Relaxed structures: H4CoO2Cl2

In H4CoO2Cl2, one Co atom in 4 was replaced by Fe or Ni. All runs used one cell of 36 atoms, in which the atoms and the lattice relaxed.

Fe substituting for Co in H4CoO2Cl2 (C2/m), 1 in 4, spin-polarized, relaxed in r2SCAN (VASP):
{"group": "C2/m", "cell": {"a": 14.933, "b": 8.437, "c": 7.343, "beta": 110.57}, "sites": [["Cl", "4i", 0.1077, 0, 0.3461], ["Cl", "4i", 0.1078, 0.5, 0.8432], ["Cl", "4i", 0.1432, 0.5, 0.4057], ["Cl", "4i", 0.1447, 0, 0.9036], ["Co", "2d", 0, 0.5, 0.5], ["Co", "4i", 0.2494, 0.5, 0.7494], ["Fe", "2a", 0, 0, 0], ["H", "8j", 0.0371, 0.1948, 0.4451], ["H", "8j", 0.0406, 0.3121, 0.9542], ["H", "8j", 0.2114, 0.3054, 0.3032], ["H", "8j", 0.2132, 0.1938, 0.8038], ["O", "4g", 0, 0.2439, 0], ["O", "4h", 0, 0.2625, 0.5], ["O", "8j", 0.2491, 0.2378, 0.2492]]}

Fe substituting for Co in H4CoO2Cl2 (C2/m), 1 in 4, spin-polarized, relaxed in PBEsol (VASP):
{"group": "C2/m", "cell": {"a": 14.663, "b": 8.21, "c": 7.427, "beta": 108.74}, "sites": [["Cl", "4i", 0.1031, 0.5, 0.8338], ["Cl", "4i", 0.1041, 0, 0.3384], ["Cl", "4i", 0.1465, 0.5, 0.4144], ["Cl", "4i", 0.148, 0, 0.9188], ["Co", "2d", 0, 0.5, 0.5], ["Co", "4i", 0.2491, 0.5, 0.7462], ["Fe", "2a", 0, 0, 0], ["H", "8j", 0.0396, 0.1893, 0.4457], ["H", "8j", 0.0398, 0.3163, 0.946], ["H", "8j", 0.2111, 0.3115, 0.3075], ["H", "8j", 0.2114, 0.1895, 0.8047], ["O", "4g", 0, 0.245, 0], ["O", "4h", 0, 0.2602, 0.5], ["O", "8j", 0.25, 0.2598, 0.7479]]}

Ni substituting for Co in H4CoO2Cl2 (C2/m), 1 in 4, spin-polarized, relaxed in r2SCAN (VASP) (doubtful: two programs disagree under PBEsol):
{"group": "C2/m", "cell": {"a": 14.824, "b": 8.43, "c": 7.3, "beta": 110.34}, "sites": [["Cl", "4i", 0.1057, 0, 0.3409], ["Cl", "4i", 0.1078, 0.5, 0.8462], ["Cl", "4i", 0.1403, 0, 0.9056], ["Cl", "4i", 0.1438, 0.5, 0.4047], ["Co", "2d", 0, 0.5, 0.5], ["Co", "4i", 0.2498, 0, 0.2503], ["H", "8j", 0.0366, 0.1945, 0.4426], ["H", "8j", 0.0413, 0.3056, 0.9545], ["H", "8j", 0.2106, 0.195, 0.803], ["H", "8j", 0.2124, 0.3072, 0.3025], ["Ni", "2a", 0, 0, 0], ["O", "4g", 0, 0.238, 0], ["O", "4h", 0, 0.2625, 0.5], ["O", "8j", 0.25, 0.2618, 0.7512]]}

Ni substituting for Co in H4CoO2Cl2 (C2/m), 1 in 4, spin-polarized, relaxed in PBEsol (VASP) (doubtful: two programs disagree under PBEsol):
{"group": "C2/m", "cell": {"a": 14.563, "b": 8.242, "c": 7.358, "beta": 108.95}, "sites": [["Cl", "4i", 0.1012, 0, 0.3311], ["Cl", "4i", 0.1041, 0.5, 0.8358], ["Cl", "4i", 0.1443, 0, 0.9149], ["Cl", "4i", 0.1479, 0.5, 0.4145], ["Co", "2d", 0, 0.5, 0.5], ["Co", "4i", 0.2493, 0, 0.2501], ["H", "8j", 0.0377, 0.1906, 0.4404], ["H", "8j", 0.0409, 0.311, 0.9481], ["H", "8j", 0.2098, 0.1918, 0.8056], ["H", "8j", 0.2106, 0.3109, 0.3039], ["Ni", "2a", 0, 0, 0], ["O", "4g", 0, 0.2409, 0], ["O", "4h", 0, 0.2612, 0.5], ["O", "8j", 0.2497, 0.239, 0.2487]]}
